Relaxed structures from a DFT study of Sn on Te's site in CdTe (F-43m)

They can include metastable forms and reference structures, such as a clean host or a free molecule. Learned potentials proposed many of the starting structures, and made any amorphous part.

A periodic cell (Cd27SnTe26, charge -2), relaxed in DD-RSH-CAM:
54
Lattice="9.7754 0 -9.7754 0 9.7754 -9.7754 9.7754 9.7754 0" pbc="T T T"
Cd 9.915 9.886 -19.368
Te 14.672 14.677 -17.993
Sn 11.448 11.483 -17.877
Te 17.909 17.902 -17.933
Cd 12.939 9.813 -16.422
Cd 9.82 12.957 -16.359
Cd 16.221 13.033 -16.324
Cd 13.015 16.233 -16.327
Cd 19.521 16.305 -16.28
Cd 16.301 19.522 -16.288
Te 11.407 8.115 -14.667
Te 8.099 11.398 -14.651
Te 14.65 11.356 -14.692
Te 17.91 14.605 -14.682
Te 11.362 14.682 -14.653
Te 14.634 17.879 -14.687
Cd 9.768 9.771 -13.084
Cd 13.03 13.03 -13.107
Cd 16.282 16.262 -13.057
Cd 9.768 3.258 -12.988
Cd 13.013 6.546 -13.028
Cd 16.311 9.882 -13.03
Cd 9.826 16.343 -13.024
Cd 13.038 19.534 -13.025
Te 4.924 11.403 -11.469
Te 11.435 4.893 -11.43
Te 8.154 8.111 -11.434
Te 14.679 8.169 -11.434
Te 11.396 11.396 -11.426
Te 17.958 11.366 -11.366
Te 14.659 14.613 -11.419
Te 8.159 14.684 -11.424
Te 11.402 17.934 -11.388
Cd 6.569 3.263 -9.776
Cd 3.283 6.535 -9.807
Cd 9.774 6.474 -9.79
Cd 16.298 6.545 -9.785
Cd 6.503 9.761 -9.826
Cd 13.042 9.783 -9.789
Cd 9.776 13.049 -9.787
Cd 3.2 12.925 -9.742
Te 4.92 8.119 -8.166
Te 11.393 8.143 -8.165
Te 8.132 11.397 -8.177
Te 11.408 14.668 -8.153
Te 8.125 4.912 -8.12
Te 14.666 11.402 -8.144
Cd 3.267 3.279 -6.513
Cd 6.531 6.557 -6.522
Cd 9.763 9.788 -6.524
Te 4.888 4.915 -4.893
Te 8.145 8.168 -4.867
Te 11.406 11.404 -4.892
Cd 6.527 3.287 -3.275

A periodic cell (Cd27SnTe26, charge -1, net moment 1 μB), relaxed in DD-RSH-CAM:
54
Lattice="9.7754 0 -9.7754 0 9.7754 -9.7754 9.7754 9.7754 0" pbc="T T T"
Cd 9.838 9.795 -19.467
Sn 11.437 11.345 -17.946
Te 14.698 14.701 -17.931
Te 17.9 17.874 -17.932
Cd 12.935 9.789 -16.326
Cd 16.251 13.013 -16.296
Cd 19.528 16.283 -16.284
Cd 16.307 19.534 -16.309
Te 14.666 11.344 -14.677
Te 8.192 11.414 -14.726
Te 17.903 14.622 -14.67
Te 11.446 14.676 -14.661
Te 11.397 8.083 -14.642
Te 14.66 17.943 -14.648
Cd 9.779 9.761 -13.065
Cd 13.064 13.003 -13.067
Cd 9.806 16.296 -13.052
Cd 3.257 9.796 -12.99
Cd 6.526 12.991 -13.047
Cd 19.532 13.015 -13.014
Cd 16.284 16.274 -13.049
Te 11.381 4.939 -11.47
Te 14.677 8.145 -11.424
Te 8.103 8.171 -11.427
Te 11.398 11.391 -11.424
Te 17.935 11.351 -11.406
Te 4.825 11.475 -11.356
Te 8.157 14.64 -11.445
Te 14.662 14.634 -11.412
Te 11.402 17.894 -11.419
Cd 3.281 6.536 -9.789
Cd 9.759 6.548 -9.821
Cd 6.457 9.792 -9.782
Cd 13.04 9.777 -9.79
Cd 9.78 13.041 -9.784
Cd 16.318 13.007 -9.809
Cd 12.888 3.387 -9.672
Te 8.141 4.898 -8.192
Te 11.397 8.144 -8.162
Te 8.136 11.398 -8.168
Te 14.665 11.397 -8.152
Te 11.407 14.662 -8.157
Te 4.898 8.122 -8.131
Cd 9.861 3.33 -6.596
Cd 3.259 3.27 -6.524
Cd 6.543 6.521 -6.537
Cd 13.059 6.541 -6.529
Cd 9.772 9.79 -6.524
Te 4.921 4.864 -4.904
Te 8.159 8.133 -4.896
Te 11.411 11.402 -4.891
Cd 3.3 6.518 -3.281
Cd 6.536 9.807 -3.271
Cd 6.537 6.517 -0.04

A periodic cell (Cd27SnTe26), relaxed in DD-RSH-CAM:
54
Lattice="9.7754 0 -9.7754 0 9.7754 -9.7754 9.7754 9.7754 0" pbc="T T T"
Cd 10.441 10.438 -19.542
Te 13.897 13.905 -17.932
Te 18.369 18.366 -17.915
Sn 11.865 11.838 -17.368
Cd 16.046 12.884 -16.361
Cd 9.81 6.588 -16.307
Te 14.672 17.752 -14.971
Te 17.761 14.659 -14.947
Te 11.457 8.153 -14.628
Te 8.133 11.467 -14.61
Te 14.7 11.323 -14.45
Te 11.325 14.734 -14.415
Cd 16.252 16.267 -13.156
Cd 9.784 9.801 -13.05
Cd 13.009 13.017 -12.963
Cd 16.356 9.756 -12.873
Cd 9.728 16.385 -12.833
Te 11.217 4.878 -11.605
Te 4.876 11.206 -11.608
Te 8.112 8.099 -11.519
Te 18.038 11.426 -11.373
Te 14.692 14.666 -11.426
Te 11.465 18.032 -11.37
Te 14.658 8.1 -11.283
Te 11.371 11.379 -11.337
Te 8.091 14.668 -11.249
Cd 6.562 3.275 -9.807
Cd 3.288 6.54 -9.812
Cd 9.699 6.498 -9.825
Cd 6.506 9.71 -9.837
Cd 13.011 9.785 -9.691
Cd 9.783 13.02 -9.673
Te 11.351 8.071 -8.174
Te 8.067 11.352 -8.169
Te 14.689 11.424 -8.157
Te 8.117 4.909 -8.129
Te 4.96 8.072 -8.149
Te 11.431 14.692 -8.145
Cd 12.854 6.276 -6.587
Cd 9.723 9.732 -6.552
Cd 6.589 0.058 -6.539
Cd 6.543 6.512 -6.451
Cd 3.421 9.713 -6.485
Cd 13.027 13.028 -6.522
Cd 9.765 3.401 -6.433
Te 11.371 11.361 -4.954
Te 4.873 4.875 -4.871
Te 8.142 8.139 -4.812
Cd 13.061 9.576 -3.527
Cd 9.581 13.053 -3.503
Cd 6.479 3.303 -3.203
Cd 3.276 6.499 -3.228
Cd 2.758 2.76 -0.6
Cd 7.088 7.12 -0.147

A periodic cell (Cd27SnTe26, charge +1, net moment 1 μB), relaxed in HSE06:
54
Lattice="9.7754 0 -9.7754 0 9.7754 -9.7754 9.7754 9.7754 0" pbc="T T T"
Te 14.878 14.699 -17.938
Te 17.935 18.036 -17.868
Sn 11.958 11.816 -17.417
Cd 9.747 6.566 -16.283
Te 11.387 13.884 -15.445
Te 11.431 8.158 -14.669
Te 7.938 11.229 -14.701
Te 14.358 17.76 -14.661
Te 14.905 11.372 -14.575
Te 17.923 14.701 -14.636
Cd 12.939 12.9 -13.25
Cd 9.718 9.746 -13.075
Cd 16.159 16.272 -13.079
Cd 9.733 3.275 -13.003
Cd 13.044 6.54 -13.012
Te 14.368 14.679 -11.567
Te 8.071 8.088 -11.483
Te 11.37 11.353 -11.479
Te 11.414 4.871 -11.391
Te 14.706 8.12 -11.394
Te 4.971 11.395 -11.435
Te 8.269 14.665 -11.43
Te 17.919 11.453 -11.303
Te 11.398 18.361 -10.96
Cd 16.007 13.06 -9.968
Cd 9.71 6.504 -9.833
Cd 12.99 9.741 -9.818
Cd 6.574 9.765 -9.775
Cd 9.875 13.024 -9.764
Cd 6.677 16.366 -9.803
Cd 3.209 6.575 -9.734
Cd 9.759 0.652 -9.18
Te 7.919 4.879 -8.342
Te 11.359 8.077 -8.199
Te 8.224 11.37 -8.174
Te 14.58 11.368 -8.177
Te 4.979 8.104 -8.133
Te 11.395 14.687 -8.11
Cd 9.147 2.765 -7.063
Cd 12.929 6.309 -6.679
Cd 16.012 9.589 -6.496
Cd 9.857 9.782 -6.522
Cd 6.649 13.008 -6.522
Cd 13.024 13.028 -6.52
Cd 6.556 6.464 -6.45
Cd 3.545 9.668 -6.331
Te 4.865 4.88 -4.875
Te 8.261 8.098 -4.876
Te 11.384 11.431 -4.86
Cd 6.568 3.32 -3.305
Cd 3.201 0.043 -3.208
Cd 6.669 9.711 -3.164
Cd 9.578 7.127 -2.646
Cd 3.507 3.43 -0.124

A periodic cell (Cd27SnTe26, charge +1, net moment 1 μB), relaxed in DD-RSH-CAM:
54
Lattice="9.7754 0 -9.7754 0 9.7754 -9.7754 9.7754 9.7754 0" pbc="T T T"
Te 14.88 14.703 -17.936
Te 17.938 18.041 -17.874
Sn 11.961 11.828 -17.405
Cd 9.746 6.566 -16.285
Te 11.369 13.886 -15.443
Te 11.429 8.158 -14.67
Te 7.932 11.225 -14.696
Te 14.349 17.755 -14.658
Te 14.908 11.376 -14.57
Te 17.923 14.703 -14.635
Cd 12.934 12.902 -13.253
Cd 9.718 9.746 -13.073
Cd 16.158 16.271 -13.079
Cd 9.731 3.273 -13.003
Cd 13.042 6.539 -13.012
Te 14.359 14.682 -11.572
Te 8.07 8.088 -11.484
Te 11.372 11.355 -11.479
Te 11.411 4.871 -11.391
Te 14.706 8.119 -11.393
Te 4.974 11.392 -11.439
Te 8.276 14.663 -11.435
Te 17.922 11.449 -11.3
Te 11.401 18.369 -10.952
Cd 16.003 13.061 -9.974
Cd 9.71 6.505 -9.833
Cd 12.99 9.741 -9.818
Cd 6.574 9.764 -9.776
Cd 9.876 13.023 -9.763
Cd 6.681 16.364 -9.806
Cd 3.208 6.575 -9.736
Cd 9.767 0.65 -9.182
Te 7.913 4.885 -8.348
Te 11.36 8.077 -8.198
Te 8.226 11.37 -8.175
Te 14.585 11.368 -8.177
Te 4.982 8.1 -8.137
Te 11.396 14.689 -8.109
Cd 9.134 2.768 -7.061
Cd 12.924 6.305 -6.676
Cd 16.009 9.583 -6.494
Cd 9.858 9.783 -6.522
Cd 6.65 13.007 -6.522
Cd 13.025 13.027 -6.521
Cd 6.556 6.463 -6.448
Cd 3.553 9.662 -6.327
Te 4.862 4.881 -4.874
Te 8.268 8.093 -4.879
Te 11.384 11.432 -4.859
Cd 6.568 3.321 -3.304
Cd 3.199 0.041 -3.207
Cd 6.673 9.707 -3.165
Cd 9.594 7.121 -2.651
Cd 3.513 3.432 -0.129
